WIr4Ag3 (I4/mmm)

WIr4Ag3 was built from WPt4Cu3 (I4/mmm) by replacing Cu by Ag, then replacing Pt by Ir.

r2SCAN: meta-GGA DFT (our DFT code), gave the structure
HSE06: hybrid DFT (our DFT code), relaxed for itself
PBEsol: plane-wave DFT (our DFT code), relaxed for itself
PET-OMat-S: machine-learned potential, relaxed for itself

Computing times, on virtual CPUs of a shared AMD EPYC server
Method | k-points | One run
r2SCAN (our DFT code) | 9×9×9 | 91 s on 1 CPU
r2SCAN (VASP) | 9×9×9 | not given
PBEsol (our DFT code) | 9×9×9 | 65 s on 1 CPU
TM (VASP) | 9×9×9 | not given
r2SCAN+rVV10 (our DFT code) | 9×9×9 | 2 min on 2 CPUs
HSE06 (our DFT code) | 7×7×7 | 54 s on 8 CPUs
HSEsol (our DFT code) | 7×7×7 | 54 s on 8 CPUs
PET-OMat-S | n/a | under 1 s on 1 CPU
One run is the wall time to compute the 8-atom cell from scratch, at fixed geometry with those k-points, plus any analysis of its bands, orbitals and charges, which differs between methods.

HSE06 tends to make a metal's bands too wide and its moments too large, so a GGA is often nearer to measurement. The density of states is a broadened average over interpolated bands, and can be 20% or more from the value at the Fermi level itself.

Property | r2SCAN | HSE06 | PBEsol | PET-OMat-S
Formation energy (eV/atom) | 0.340 | 0.390 | 0.325 | 0.299
Volume per atom (Å³) | 15.40 | 15.32 | 15.10 | 15.76
Bulk modulus (GPa) | 223 | 219 | 243 | 197
Density of states at E_F (states/eV per atom) | 0.92 | 0.70 | 0.93 | n/a
Shear modulus (GPa) | 85 | 80 | 94 | 80
Debye temperature from elasticity (K) | 299 | 289 | 313 | 290
Highest phonon at Γ (cm⁻¹) | n/a | n/a | 220 | 211

It has no band gap in r2SCAN, and the states at the Fermi level are mainly Ir d. It has none in HSE06 or HSEsol either.

At 0 K, PBEsol finds no imaginary vibration at the zone centre, though PET-OMat-S finds a vibration that is very soft or unstable. In r2SCAN it is unstable against its elements.

{"space_group": "I4/mmm (No. 139)", "abc_angstrom": [3.979, 3.979, 15.568], "angles": [90, 90, 90], "sites": [["Ag", "2b", 0, 0, 0.5], ["Ag", "4e", 0, 0, 0.2524], ["W", "2a", 0, 0, 0], ["Ir", "8g", 0, 0.5, 0.1168]]}